Relaxed structures: ZnIn2Se4

Biaxial strain was applied to ZnIn2Se4 in the (0001) plane. Positive strain is tensile. Indices refer to the conventional cell of the ordered crystal (R3m). The atoms and the rest of the lattice relaxed, so that the only stress is the imposed one.

ZnIn2Se4 (R3m), relaxed in HSE06+D3 (VASP):
{"group": "R3m", "cell": {"a": 4.044, "c": 38.91}, "sites": [["In", "3a", 0, 0, 0.542], ["In", "3a", 0, 0, 0.7688], ["Se", "3a", 0, 0, 0.0682], ["Se", "3a", 0, 0, 0.4764], ["Se", "3a", 0, 0, 0.6497], ["Se", "3a", 0, 0, 0.905], ["Zn", "3a", 0, 0, 0.9991]]}

ZnIn2Se4 (R3m), relaxed in rev-vdW-DF2 (VASP):
{"group": "R3m", "cell": {"a": 4.074, "c": 39.045}, "sites": [["In", "3a", 0, 0, 0.5428], ["In", "3a", 0, 0, 0.7688], ["Se", "3a", 0, 0, 0.0669], ["Se", "3a", 0, 0, 0.4762], ["Se", "3a", 0, 0, 0.6485], ["Se", "3a", 0, 0, 0.907], ["Zn", "3a", 0, 0, 0.999]]}

ZnIn2Se4 (R3m), relaxed in vdW-DF2 (VASP):
{"group": "R3m", "cell": {"a": 4.227, "c": 40.898}, "sites": [["In", "3a", 0, 0, 0.2308], ["In", "3a", 0, 0, 0.4582], ["Se", "3a", 0, 0, 0.0952], ["Se", "3a", 0, 0, 0.3503], ["Se", "3a", 0, 0, 0.5234], ["Se", "3a", 0, 0, 0.9318], ["Zn", "3a", 0, 0, 0.001]]}

ZnIn2Se4 (R3m), +1% biaxial strain in the (0001) plane, relaxed in HSE06+D3 (VASP):
{"group": "R3m", "cell": {"a": 4.084, "c": 38.695}, "sites": [["In", "3a", 0, 0, 0.5423], ["In", "3a", 0, 0, 0.7688], ["Se", "3a", 0, 0, 0.0684], ["Se", "3a", 0, 0, 0.4762], ["Se", "3a", 0, 0, 0.6501], ["Se", "3a", 0, 0, 0.9047], ["Zn", "3a", 0, 0, 0.9988]]}

ZnIn2Se4 (R3m), +1% biaxial strain in the (0001) plane, relaxed in rev-vdW-DF2 (VASP):
{"group": "R3m", "cell": {"a": 4.114, "c": 38.75}, "sites": [["In", "3a", 0, 0, 0.2313], ["In", "3a", 0, 0, 0.4568], ["Se", "3a", 0, 0, 0.0931], ["Se", "3a", 0, 0, 0.3514], ["Se", "3a", 0, 0, 0.5239], ["Se", "3a", 0, 0, 0.933], ["Zn", "3a", 0, 0, 0.0013]]}

ZnIn2Se4 (R3m), +1% biaxial strain in the (0001) plane, relaxed in r2SCAN+D3(BJ) (VASP):
{"group": "R3m", "cell": {"a": 4.079, "c": 38.476}, "sites": [["In", "3a", 0, 0, 0.5429], ["In", "3a", 0, 0, 0.7686], ["Se", "3a", 0, 0, 0.0673], ["Se", "3a", 0, 0, 0.4762], ["Se", "3a", 0, 0, 0.6497], ["Se", "3a", 0, 0, 0.9059], ["Zn", "3a", 0, 0, 0.9986]]}

ZnIn2Se4 (R3m), +1% biaxial strain in the (0001) plane, relaxed in vdW-DF2 (VASP):
{"group": "R3m", "cell": {"a": 4.269, "c": 40.618}, "sites": [["In", "3a", 0, 0, 0.2309], ["In", "3a", 0, 0, 0.4579], ["Se", "3a", 0, 0, 0.0953], ["Se", "3a", 0, 0, 0.3502], ["Se", "3a", 0, 0, 0.5236], ["Se", "3a", 0, 0, 0.9318], ["Zn", "3a", 0, 0, 0.0012]]}

ZnIn2Se4 (R3m), +2% biaxial strain in the (0001) plane, relaxed in HSE06+D3 (VASP):
{"group": "R3m", "cell": {"a": 4.125, "c": 38.304}, "sites": [["In", "3a", 0, 0, 0.5429], ["In", "3a", 0, 0, 0.7686], ["Se", "3a", 0, 0, 0.0683], ["Se", "3a", 0, 0, 0.4761], ["Se", "3a", 0, 0, 0.6501], ["Se", "3a", 0, 0, 0.9048], ["Zn", "3a", 0, 0, 0.9983]]}

ZnIn2Se4 (R3m), +2% biaxial strain in the (0001) plane, relaxed in rev-vdW-DF2 (VASP):
{"group": "R3m", "cell": {"a": 4.155, "c": 38.44}, "sites": [["In", "3a", 0, 0, 0.5437], ["In", "3a", 0, 0, 0.7686], ["Se", "3a", 0, 0, 0.0671], ["Se", "3a", 0, 0, 0.4759], ["Se", "3a", 0, 0, 0.6487], ["Se", "3a", 0, 0, 0.9068], ["Zn", "3a", 0, 0, 0.9983]]}

ZnIn2Se4 (R3m), +2% biaxial strain in the (0001) plane, relaxed in r2SCAN+D3(BJ) (VASP):
{"group": "R3m", "cell": {"a": 4.119, "c": 38.184}, "sites": [["In", "3a", 0, 0, 0.5434], ["In", "3a", 0, 0, 0.7685], ["Se", "3a", 0, 0, 0.0674], ["Se", "3a", 0, 0, 0.4761], ["Se", "3a", 0, 0, 0.6498], ["Se", "3a", 0, 0, 0.9058], ["Zn", "3a", 0, 0, 0.9983]]}

ZnIn2Se4 (R3m), +2% biaxial strain in the (0001) plane, relaxed in vdW-DF2 (VASP):
{"group": "R3m", "cell": {"a": 4.311, "c": 40.297}, "sites": [["In", "3a", 0, 0, 0.231], ["In", "3a", 0, 0, 0.4574], ["Se", "3a", 0, 0, 0.0952], ["Se", "3a", 0, 0, 0.3501], ["Se", "3a", 0, 0, 0.5238], ["Se", "3a", 0, 0, 0.9318], ["Zn", "3a", 0, 0, 0.0014]]}

ZnIn2Se4 (R3m), +3% biaxial strain in the (0001) plane, relaxed in HSE06+D3 (VASP):
{"group": "R3m", "cell": {"a": 4.165, "c": 37.935}, "sites": [["In", "3a", 0, 0, 0.2315], ["In", "3a", 0, 0, 0.4564], ["Se", "3a", 0, 0, 0.0951], ["Se", "3a", 0, 0, 0.35], ["Se", "3a", 0, 0, 0.5241], ["Se", "3a", 0, 0, 0.9316], ["Zn", "3a", 0, 0, 0.0021]]}

ZnIn2Se4 (R3m), +3% biaxial strain in the (0001) plane, relaxed in rev-vdW-DF2 (VASP):
{"group": "R3m", "cell": {"a": 4.196, "c": 38.122}, "sites": [["In", "3a", 0, 0, 0.2314], ["In", "3a", 0, 0, 0.4558], ["Se", "3a", 0, 0, 0.0933], ["Se", "3a", 0, 0, 0.3512], ["Se", "3a", 0, 0, 0.5242], ["Se", "3a", 0, 0, 0.9329], ["Zn", "3a", 0, 0, 0.0021]]}

ZnIn2Se4 (R3m), +3% biaxial strain in the (0001) plane, relaxed in r2SCAN+D3(BJ) (VASP):
{"group": "R3m", "cell": {"a": 4.16, "c": 37.829}, "sites": [["In", "3a", 0, 0, 0.2316], ["In", "3a", 0, 0, 0.456], ["Se", "3a", 0, 0, 0.0942], ["Se", "3a", 0, 0, 0.3502], ["Se", "3a", 0, 0, 0.524], ["Se", "3a", 0, 0, 0.9326], ["Zn", "3a", 0, 0, 0.0022]]}

ZnIn2Se4 (R3m), +3% biaxial strain in the (0001) plane, relaxed in vdW-DF2 (VASP):
{"group": "R3m", "cell": {"a": 4.354, "c": 39.988}, "sites": [["In", "3a", 0, 0, 0.543], ["In", "3a", 0, 0, 0.7689], ["Se", "3a", 0, 0, 0.0682], ["Se", "3a", 0, 0, 0.4761], ["Se", "3a", 0, 0, 0.6499], ["Se", "3a", 0, 0, 0.9047], ["Zn", "3a", 0, 0, 0.9984]]}

ZnIn2Se4 (R3m), +3% biaxial strain in the (0001) plane, other dimensions held, relaxed in HSE06+D3 (VASP):
{"group": "R3m", "cell": {"a": 4.165, "c": 38.91}, "sites": [["In", "3a", 0, 0, 0.2312], ["In", "3a", 0, 0, 0.4584], ["Se", "3a", 0, 0, 0.0971], ["Se", "3a", 0, 0, 0.3482], ["Se", "3a", 0, 0, 0.5243], ["Se", "3a", 0, 0, 0.9306], ["Zn", "3a", 0, 0, 0.001]]}

ZnIn2Se4 (R3m), +3% biaxial strain in the (0001) plane, other dimensions held, relaxed in rev-vdW-DF2 (VASP):
{"group": "R3m", "cell": {"a": 4.196, "c": 39.044}, "sites": [["In", "3a", 0, 0, 0.2312], ["In", "3a", 0, 0, 0.4574], ["Se", "3a", 0, 0, 0.0949], ["Se", "3a", 0, 0, 0.3498], ["Se", "3a", 0, 0, 0.5244], ["Se", "3a", 0, 0, 0.9321], ["Zn", "3a", 0, 0, 0.001]]}

ZnIn2Se4 (R3m), +3% biaxial strain in the (0001) plane, other dimensions held, relaxed in r2SCAN+D3(BJ) (VASP):
{"group": "R3m", "cell": {"a": 4.16, "c": 38.781}, "sites": [["In", "3a", 0, 0, 0.2315], ["In", "3a", 0, 0, 0.4578], ["Se", "3a", 0, 0, 0.0959], ["Se", "3a", 0, 0, 0.3487], ["Se", "3a", 0, 0, 0.5242], ["Se", "3a", 0, 0, 0.9317], ["Zn", "3a", 0, 0, 0.001]]}

ZnIn2Se4 (R3m), +3% biaxial strain in the (0001) plane, other dimensions held, relaxed in vdW-DF2 (VASP):
{"group": "R3m", "cell": {"a": 4.354, "c": 40.893}, "sites": [["In", "3a", 0, 0, 0.5416], ["In", "3a", 0, 0, 0.7691], ["Se", "3a", 0, 0, 0.069], ["Se", "3a", 0, 0, 0.476], ["Se", "3a", 0, 0, 0.6512], ["Se", "3a", 0, 0, 0.9032], ["Zn", "3a", 0, 0, 0.9991]]}
